Relaxed structures: Rb2MoAgCl6

One point defect at a time was put into Rb2MoAgCl6: Mo-on-Cl antisite; Rb vacancy; O interstitial. The perfect cell has 30 atoms. Its lattice was held, and the atoms relaxed.

Rb2MoAgCl6 (Fm-3m), spin-polarized, relaxed in PBEsol (VASP):
{"group": "Fm-3m", "cell": {"a": 10.134}, "sites": [["Ag", "4b", 0, 0, 0.5], ["Cl", "24e", 0, 0, 0.2396], ["Mo", "4a", 0, 0, 0], ["Rb", "8c", 0.25, 0.25, 0.25]]}

A neutral Mo-on-Cl antisite in Rb2MoAgCl6 (Fm-3m), 30-atom cell, spin-polarized, relaxed in PBEsol (VASP) (doubtful):
30
Lattice="0 -5.0671 -5.0671 0 -5.0671 5.0671 -15.2013 0 5.0671" pbc="T T T"
Cl -5.1 -5.067 -2.423
Cl -5.1 -7.49 0
Mo -14.82 -5.067 0
Mo -12.719 -5.067 0
Ag -9.966 -5.067 0
Cl -7.469 -5.067 0
Mo -5.045 -5.067 0
Cl -2.623 -5.067 0
Ag -0.019 -5.067 0
Cl -5.1 -2.644 0
Cl -15.127 -5.067 2.435
Cl -5.1 -5.067 2.423
Rb -12.807 -7.601 2.534
Rb -7.545 -7.601 2.534
Rb -2.52 -7.601 2.534
Rb -12.807 -2.534 2.534
Rb -7.545 -2.534 2.534
Rb -2.52 -2.534 2.534
Cl -10.303 -5.067 2.63
Cl -15.127 -7.699 5.067
Cl -10.303 -7.504 5.067
Cl -12.606 -5.067 5.067
Mo -10.195 -5.067 5.067
Cl -7.757 -5.067 5.067
Ag -4.939 -5.067 5.067
Cl -2.402 -5.067 5.067
Cl -10.303 -2.63 5.067
Cl -15.127 -2.435 5.067
Cl -10.303 -5.067 7.504
Cl -15.127 -5.067 7.699

A neutral Rb vacancy in Rb2MoAgCl6 (Fm-3m), 30-atom cell, spin-polarized, relaxed in PBEsol (VASP):
{"group": "I-4m2", "cell": {"a": 7.166, "c": 30.403}, "sites": [["Ag", "2b", 0, 0, 0.5], ["Ag", "4e", 0, 0, 0.1707], ["Cl", "4e", 0, 0, 0.0795], ["Cl", "4e", 0, 0, 0.2563], ["Cl", "4e", 0, 0, 0.4142], ["Cl", "8g", 0.2385, 0.2385, 0], ["Cl", "16j", 0.2347, 0.2415, 0.3371], ["Mo", "2a", 0, 0, 0], ["Mo", "4e", 0, 0, 0.3342], ["Rb", "2c", 0, 0.5, 0.25], ["Rb", "4f", 0, 0.5, 0.0835], ["Rb", "4f", 0, 0.5, 0.5861]]}

A neutral O interstitial in Rb2MoAgCl6 (Fm-3m), 30-atom cell, spin-polarized, relaxed in PBEsol (VASP):
{"group": "Immm", "cell": {"a": 7.166, "b": 7.166, "c": 30.403}, "sites": [["Ag", "2d", 0, 0.5, 0], ["Ag", "4j", 0, 0.5, 0.3341], ["Cl", "4j", 0, 0.5, 0.0877], ["Cl", "4j", 0, 0.5, 0.2471], ["Cl", "4j", 0, 0.5, 0.4202], ["Cl", "8n", 0.2267, 0.2485, 0.5], ["Cl", "16o", 0.2404, 0.2616, 0.1681], ["Mo", "2b", 0, 0.5, 0.5], ["Mo", "4j", 0, 0.5, 0.1673], ["O", "2a", 0, 0, 0], ["Rb", "4i", 0, 0, 0.0902], ["Rb", "4i", 0, 0, 0.2503], ["Rb", "4i", 0, 0, 0.4168]]}
